Relaxed structures: Ti3GaCN

In Ti3GaCN, one Ga atom in 8 was replaced by Ge or Sn. All runs used one cell of 48 atoms, in which the atoms and the lattice relaxed.

Ti3GaCN (P-3m1), relaxed in HSE06:
{"group": "P-3m1", "cell": {"a": 3.034, "c": 18.054}, "sites": [["C", "2d", "1/3", "2/3", 0.5714], ["Ga", "2c", 0, 0, 0.2472], ["N", "2d", "1/3", "2/3", 0.9313], ["Ti", "1a", 0, 0, 0], ["Ti", "1b", 0, 0, 0.5], ["Ti", "2d", "1/3", "2/3", 0.127], ["Ti", "2d", "1/3", "2/3", 0.3694]]}

Ti3GaCN (P-3m1), relaxed in HISS:
{"group": "P-3m1", "cell": {"a": 3.022, "c": 17.984}, "sites": [["C", "2d", "1/3", "2/3", 0.5715], ["Ga", "2c", 0, 0, 0.2472], ["N", "2d", "1/3", "2/3", 0.9311], ["Ti", "1a", 0, 0, 0], ["Ti", "1b", 0, 0, 0.5], ["Ti", "2d", "1/3", "2/3", 0.1274], ["Ti", "2d", "1/3", "2/3", 0.3692]]}

Ge substituting for Ga in Ti3GaCN (P-3m1), 1 in 8, relaxed in r2SCAN:
{"group": "P3m1", "cell": {"a": 6.096, "c": 18.054}, "sites": [["C", "1b", "1/3", "2/3", 0.5711], ["C", "1c", "2/3", "1/3", 0.4277], ["C", "3d", 0.1663, 0.3327, 0.4279], ["C", "3d", 0.3334, 0.1667, 0.5712], ["Ga", "1a", 0, 0, 0.7525], ["Ga", "3d", 0.0006, 0.5003, 0.7526], ["Ga", "3d", 0.0053, 0.5027, 0.2477], ["Ge", "1a", 0, 0, 0.2475], ["N", "1b", "1/3", "2/3", 0.9316], ["N", "1c", "2/3", "1/3", 0.0689], ["N", "3d", 0.166, 0.3319, 0.069], ["N", "3d", 0.3337, 0.1668, 0.932], ["Ti", "1a", 0, 0, 0], ["Ti", "1a", 0, 0, 0.4993], ["Ti", "1b", "1/3", "2/3", 0.1278], ["Ti", "1b", "1/3", "2/3", 0.3685], ["Ti", "1c", "2/3", "1/3", 0.631], ["Ti", "1c", "2/3", "1/3", 0.872], ["Ti", "3d", 0.1666, 0.3333, 0.8721], ["Ti", "3d", 0.1667, 0.3334, 0.6309], ["Ti", "3d", 0.3332, 0.1666, 0.1297], ["Ti", "3d", 0.3334, 0.1667, 0.3675], ["Ti", "3d", 0.5002, 0.0004, 0.4993], ["Ti", "3d", 0.5005, 0.0011, 0.0008]]}

Ge substituting for Ga in Ti3GaCN (P-3m1), 1 in 8, relaxed in PBEsol:
{"group": "P3m1", "cell": {"a": 6.056, "c": 17.938}, "sites": [["C", "1b", "1/3", "2/3", 0.5708], ["C", "1c", "2/3", "1/3", 0.428], ["C", "3d", 0.1664, 0.3328, 0.4282], ["C", "3d", 0.3334, 0.1667, 0.5709], ["Ga", "1a", 0, 0, 0.7524], ["Ga", "3d", 0.0005, 0.5003, 0.7525], ["Ga", "3d", 0.0044, 0.5022, 0.2477], ["Ge", "1a", 0, 0, 0.2477], ["N", "1b", "1/3", "2/3", 0.9316], ["N", "1c", "2/3", "1/3", 0.0691], ["N", "3d", 0.1661, 0.3321, 0.069], ["N", "3d", 0.3336, 0.1668, 0.9318], ["Ti", "1a", 0, 0, 0.0002], ["Ti", "1a", 0, 0, 0.4994], ["Ti", "1b", "1/3", "2/3", 0.1273], ["Ti", "1b", "1/3", "2/3", 0.3686], ["Ti", "1c", "2/3", "1/3", 0.6309], ["Ti", "1c", "2/3", "1/3", 0.8726], ["Ti", "3d", 0.1666, 0.3333, 0.8727], ["Ti", "3d", 0.1667, 0.3334, 0.6308], ["Ti", "3d", 0.3329, 0.1665, 0.1291], ["Ti", "3d", 0.3332, 0.1666, 0.3677], ["Ti", "3d", 0.5002, 0.0004, 0.4994], ["Ti", "3d", 0.5004, 0.0008, 0.0007]]}

Ge substituting for Ga in Ti3GaCN (P-3m1), 1 in 8, relaxed in HSE06:
{"group": "P3m1", "cell": {"a": 6.067, "c": 18.012}, "sites": [["C", "1b", "1/3", "2/3", 0.5708], ["C", "1c", "2/3", "1/3", 0.4278], ["C", "3d", 0.1663, 0.3327, 0.4281], ["C", "3d", 0.3335, 0.1667, 0.5709], ["Ga", "1a", 0, 0, 0.7527], ["Ga", "3d", 0.0013, 0.5007, 0.7528], ["Ga", "3d", 0.0054, 0.5027, 0.2475], ["Ge", "1a", 0, 0, 0.2474], ["N", "1b", "1/3", "2/3", 0.9312], ["N", "1c", "2/3", "1/3", 0.0684], ["N", "3d", 0.1657, 0.3314, 0.0692], ["N", "3d", 0.3346, 0.1673, 0.9322], ["Ti", "1a", 0, 0, 0.4992], ["Ti", "1a", 0, 0, 0.9987], ["Ti", "1b", "1/3", "2/3", 0.1268], ["Ti", "1b", "1/3", "2/3", 0.369], ["Ti", "1c", "2/3", "1/3", 0.6303], ["Ti", "1c", "2/3", "1/3", 0.8728], ["Ti", "3d", 0.1665, 0.333, 0.8732], ["Ti", "3d", 0.1668, 0.3335, 0.6301], ["Ti", "3d", 0.3331, 0.1665, 0.129], ["Ti", "3d", 0.3333, 0.1666, 0.368], ["Ti", "3d", 0.5002, 0.0004, 0.4992], ["Ti", "3d", 0.5013, 0.0026, 0.0014]]}

Ge substituting for Ga in Ti3GaCN (P-3m1), 1 in 8, relaxed in HISS:
{"group": "P3m1", "cell": {"a": 6.04, "c": 17.95}, "sites": [["C", "1b", "1/3", "2/3", 0.5709], ["C", "1c", "2/3", "1/3", 0.4276], ["C", "3d", 0.1663, 0.3326, 0.4279], ["C", "3d", 0.3335, 0.1668, 0.571], ["Ga", "1a", 0, 0, 0.7525], ["Ga", "3d", 0.0018, 0.5009, 0.7528], ["Ga", "3d", 0.0063, 0.5032, 0.2476], ["Ge", "1a", 0, 0, 0.2474], ["N", "1b", "1/3", "2/3", 0.931], ["N", "1c", "2/3", "1/3", 0.0681], ["N", "3d", 0.1659, 0.3319, 0.0693], ["N", "3d", 0.3347, 0.1674, 0.9323], ["Ti", "1a", 0, 0, 0.4992], ["Ti", "1a", 0, 0, 0.9974], ["Ti", "1b", "1/3", "2/3", 0.1274], ["Ti", "1b", "1/3", "2/3", 0.3689], ["Ti", "1c", "2/3", "1/3", 0.6304], ["Ti", "1c", "2/3", "1/3", 0.8723], ["Ti", "3d", 0.1664, 0.3329, 0.8726], ["Ti", "3d", 0.1668, 0.3336, 0.6303], ["Ti", "3d", 0.3331, 0.1666, 0.1295], ["Ti", "3d", 0.3332, 0.1666, 0.3678], ["Ti", "3d", 0.5002, 0.0004, 0.4992], ["Ti", "3d", 0.5017, 0.0035, 0.0019]]}

Sn substituting for Ga in Ti3GaCN (P-3m1), 1 in 8, relaxed in r2SCAN:
{"group": "P3m1", "cell": {"a": 6.106, "c": 18.185}, "sites": [["C", "1b", "1/3", "2/3", 0.5727], ["C", "1c", "2/3", "1/3", 0.4312], ["C", "3d", 0.1668, 0.3337, 0.4302], ["C", "3d", 0.3333, 0.1666, 0.5727], ["Ga", "1a", 0, 0, 0.7526], ["Ga", "3d", 0.0003, 0.5001, 0.7526], ["Ga", "3d", 0.5008, 0.0015, 0.2475], ["N", "1b", "1/3", "2/3", 0.9301], ["N", "1c", "2/3", "1/3", 0.0658], ["N", "3d", 0.1667, 0.3335, 0.0667], ["N", "3d", 0.3335, 0.1667, 0.9304], ["Sn", "1a", 0, 0, 0.248], ["Ti", "1a", 0, 0, 0.5013], ["Ti", "1a", 0, 0, 0.998], ["Ti", "1b", "1/3", "2/3", 0.1267], ["Ti", "1b", "1/3", "2/3", 0.37], ["Ti", "1c", "2/3", "1/3", 0.6319], ["Ti", "1c", "2/3", "1/3", 0.8711], ["Ti", "3d", 0.0003, 0.5001, 0.9987], ["Ti", "3d", 0.0006, 0.5003, 0.5015], ["Ti", "3d", 0.1666, 0.3331, 0.8711], ["Ti", "3d", 0.1666, 0.3333, 0.6319], ["Ti", "3d", 0.336, 0.168, 0.1255], ["Ti", "3d", 0.3364, 0.1682, 0.3715]]}

Sn substituting for Ga in Ti3GaCN (P-3m1), 1 in 8, relaxed in PBEsol:
{"group": "P3m1", "cell": {"a": 6.067, "c": 18.061}, "sites": [["C", "1b", "1/3", "2/3", 0.5724], ["C", "1c", "2/3", "1/3", 0.4315], ["C", "3d", 0.1668, 0.3337, 0.4304], ["C", "3d", 0.3333, 0.1666, 0.5724], ["Ga", "1a", 0, 0, 0.7525], ["Ga", "3d", 0.0002, 0.5001, 0.7525], ["Ga", "3d", 0.5006, 0.0013, 0.2476], ["N", "1b", "1/3", "2/3", 0.9301], ["N", "1c", "2/3", "1/3", 0.066], ["N", "3d", 0.1668, 0.3335, 0.0668], ["N", "3d", 0.3334, 0.1667, 0.9303], ["Sn", "1a", 0, 0, 0.2481], ["Ti", "1a", 0, 0, 0.5013], ["Ti", "1a", 0, 0, 0.9983], ["Ti", "1b", "1/3", "2/3", 0.1261], ["Ti", "1b", "1/3", "2/3", 0.3701], ["Ti", "1c", "2/3", "1/3", 0.6317], ["Ti", "1c", "2/3", "1/3", 0.8718], ["Ti", "3d", 0.0004, 0.5002, 0.9987], ["Ti", "3d", 0.0006, 0.5003, 0.5015], ["Ti", "3d", 0.1666, 0.3332, 0.8717], ["Ti", "3d", 0.1666, 0.3333, 0.6317], ["Ti", "3d", 0.3358, 0.1679, 0.125], ["Ti", "3d", 0.3363, 0.1681, 0.3715]]}

Sn substituting for Ga in Ti3GaCN (P-3m1), 1 in 8, relaxed in HSE06:
{"group": "P3m1", "cell": {"a": 6.077, "c": 18.138}, "sites": [["C", "1b", "1/3", "2/3", 0.5723], ["C", "1c", "2/3", "1/3", 0.4311], ["C", "3d", 0.1668, 0.3336, 0.4303], ["C", "3d", 0.3334, 0.1667, 0.5724], ["Ga", "1a", 0, 0, 0.7527], ["Ga", "3d", 0.0001, 0.5001, 0.2474], ["Ga", "3d", 0.0013, 0.5007, 0.7528], ["N", "1b", "1/3", "2/3", 0.9297], ["N", "1c", "2/3", "1/3", 0.0651], ["N", "3d", 0.1664, 0.3328, 0.0671], ["N", "3d", 0.3349, 0.1674, 0.9308], ["Sn", "1a", 0, 0, 0.2479], ["Ti", "1a", 0, 0, 0.5011], ["Ti", "1a", 0, 0, 0.9962], ["Ti", "1b", "1/3", "2/3", 0.1255], ["Ti", "1b", "1/3", "2/3", 0.3707], ["Ti", "1c", "2/3", "1/3", 0.6312], ["Ti", "1c", "2/3", "1/3", 0.8718], ["Ti", "3d", 0.0005, 0.5003, 0.5013], ["Ti", "3d", 0.1664, 0.3327, 0.8722], ["Ti", "3d", 0.1667, 0.3334, 0.6311], ["Ti", "3d", 0.336, 0.168, 0.125], ["Ti", "3d", 0.3361, 0.1681, 0.3718], ["Ti", "3d", 0.501, 0.002, 0.9996]]}

Sn substituting for Ga in Ti3GaCN (P-3m1), 1 in 8, relaxed in HISS:
{"group": "P3m1", "cell": {"a": 6.05, "c": 18.077}, "sites": [["C", "1b", "1/3", "2/3", 0.5724], ["C", "1c", "2/3", "1/3", 0.431], ["C", "3d", 0.1668, 0.3336, 0.4302], ["C", "3d", 0.3334, 0.1667, 0.5725], ["Ga", "1a", 0, 0, 0.7526], ["Ga", "3d", 0.0004, 0.5002, 0.2474], ["Ga", "3d", 0.0017, 0.5009, 0.7528], ["N", "1b", "1/3", "2/3", 0.9295], ["N", "1c", "2/3", "1/3", 0.0648], ["N", "3d", 0.1667, 0.3334, 0.0671], ["N", "3d", 0.3351, 0.1676, 0.9308], ["Sn", "1a", 0, 0, 0.2479], ["Ti", "1a", 0, 0, 0.5011], ["Ti", "1a", 0, 0, 0.995], ["Ti", "1b", "1/3", "2/3", 0.1262], ["Ti", "1b", "1/3", "2/3", 0.3705], ["Ti", "1c", "2/3", "1/3", 0.6313], ["Ti", "1c", "2/3", "1/3", 0.8713], ["Ti", "3d", 0.0006, 0.5003, 0.5013], ["Ti", "3d", 0.1663, 0.3326, 0.8716], ["Ti", "3d", 0.1668, 0.3335, 0.6312], ["Ti", "3d", 0.3361, 0.168, 0.1255], ["Ti", "3d", 0.3361, 0.168, 0.3717], ["Ti", "3d", 0.5013, 0.0026, 0]]}
